Relaxed structures: PbTiO3

Biaxial strain was applied to PbTiO3 in the (001) plane. Positive strain is tensile. The atoms and the rest of the lattice relaxed, so that the only stress is the imposed one.

PbTiO3 (P4mm), relaxed in PBE+U (SIESTA):
{"group": "P4mm", "cell": {"a": 3.979, "c": 4.083}, "sites": [["O", "1b", 0.5, 0.5, 0.0182], ["O", "2c", 0, 0.5, 0.5096], ["Pb", "1a", 0, 0, 0.0907], ["Ti", "1b", 0.5, 0.5, 0.5622]]}

PbTiO3 (P4mm), -0.8% biaxial strain in the (001) plane, relaxed in PBEsol (Quantum ESPRESSO):
{"group": "P4mm", "cell": {"a": 3.83, "c": 4.383}, "sites": [["O", "1b", 0.5, 0.5, 0.9889], ["O", "2c", 0, 0.5, 0.4909], ["Pb", "1a", 0, 0, 0.1312], ["Ti", "1b", 0.5, 0.5, 0.5883]]}

PbTiO3 (P4mm), -0.8% biaxial strain in the (001) plane, relaxed in LDA (GPAW):
{"group": "P4mm", "cell": {"a": 3.827, "c": 4.132}, "sites": [["O", "1b", 0.5, 0.5, 0.0069], ["O", "2c", 0, 0.5, 0.4956], ["Pb", "1a", 0, 0, 0.1139], ["Ti", "1b", 0.5, 0.5, 0.5782]]}

PbTiO3 (P4mm), -0.8% biaxial strain in the (001) plane, relaxed in PBE+U (SIESTA) (doubtful: it relaxed to a cell whose proportions differ from the given one's by over 8%):
{"group": "P4mm", "cell": {"a": 3.945, "c": 4.158}, "sites": [["O", "1b", 0.5, 0.5, 0.013], ["O", "2c", 0, 0.5, 0.5055], ["Pb", "1a", 0, 0, 0.0976], ["Ti", "1b", 0.5, 0.5, 0.5687]]}

PbTiO3 (P4mm), -1.6% biaxial strain in the (001) plane, relaxed in PBEsol (Quantum ESPRESSO):
{"group": "P4mm", "cell": {"a": 3.799, "c": 4.5}, "sites": [["O", "1b", 0.5, 0.5, 0.9824], ["O", "2c", 0, 0.5, 0.4887], ["Pb", "1a", 0, 0, 0.1372], ["Ti", "1b", 0.5, 0.5, 0.5932]]}

PbTiO3 (P4mm), -1.6% biaxial strain in the (001) plane, relaxed in LDA (GPAW):
{"group": "P4mm", "cell": {"a": 3.796, "c": 4.233}, "sites": [["O", "1b", 0.5, 0.5, 0.0006], ["O", "2c", 0, 0.5, 0.4923], ["Pb", "1a", 0, 0, 0.1205], ["Ti", "1b", 0.5, 0.5, 0.5844]]}

PbTiO3 (P4mm), -1.6% biaxial strain in the (001) plane, relaxed in PBE+U (SIESTA):
{"group": "P4mm", "cell": {"a": 3.913, "c": 4.343}, "sites": [["O", "1b", 0.5, 0.5, 0.9983], ["O", "2c", 0, 0.5, 0.4971], ["Pb", "1a", 0, 0, 0.1165], ["Ti", "1b", 0.5, 0.5, 0.5811]]}

PbTiO3 (P4mm), -2.4% biaxial strain in the (001) plane, relaxed in PBEsol (Quantum ESPRESSO) (doubtful):
{"group": "P4mm", "cell": {"a": 3.768, "c": 4.606}, "sites": [["O", "1b", 0.5, 0.5, 0.9769], ["O", "2c", 0, 0.5, 0.487], ["Pb", "1a", 0, 0, 0.142], ["Ti", "1b", 0.5, 0.5, 0.5972]]}

PbTiO3 (P4mm), -2.4% biaxial strain in the (001) plane, relaxed in LDA (GPAW):
{"group": "P4mm", "cell": {"a": 3.765, "c": 4.353}, "sites": [["O", "1b", 0.5, 0.5, 0.9934], ["O", "2c", 0, 0.5, 0.4893], ["Pb", "1a", 0, 0, 0.1278], ["Ti", "1b", 0.5, 0.5, 0.5904]]}

PbTiO3 (P4mm), -2.4% biaxial strain in the (001) plane, relaxed in PBE+U (SIESTA):
{"group": "P4mm", "cell": {"a": 3.881, "c": 4.516}, "sites": [["O", "1b", 0.5, 0.5, 0.9867], ["O", "2c", 0, 0.5, 0.4922], ["Pb", "1a", 0, 0, 0.1298], ["Ti", "1b", 0.5, 0.5, 0.5894]]}

PbTiO3 (P4mm), -2.4% biaxial strain in the (001) plane, other dimensions held, relaxed in PBEsol (Quantum ESPRESSO):
{"group": "P4mm", "cell": {"a": 3.768, "c": 4.261}, "sites": [["O", "1b", 0.5, 0.5, 0.0028], ["O", "2c", 0, 0.5, 0.4941], ["Pb", "1a", 0, 0, 0.1129], ["Ti", "1b", 0.5, 0.5, 0.5863]]}

PbTiO3 (P4mm), -2.4% biaxial strain in the (001) plane, other dimensions held, relaxed in LDA (GPAW):
{"group": "P4mm", "cell": {"a": 3.765, "c": 4.06}, "sites": [["O", "1b", 0.5, 0.5, 0.0169], ["O", "2c", 0, 0.5, 0.4989], ["Pb", "1a", 0, 0, 0.099], ["Ti", "1b", 0.5, 0.5, 0.5765]]}

PbTiO3 (P4mm), -2.4% biaxial strain in the (001) plane, other dimensions held, relaxed in PBE+U (SIESTA):
{"group": "P4mm", "cell": {"a": 3.881, "c": 4.098}, "sites": [["O", "1b", 0.5, 0.5, 0.0224], ["O", "2c", 0, 0.5, 0.5133], ["Pb", "1a", 0, 0, 0.0779], ["Ti", "1b", 0.5, 0.5, 0.5633]]}
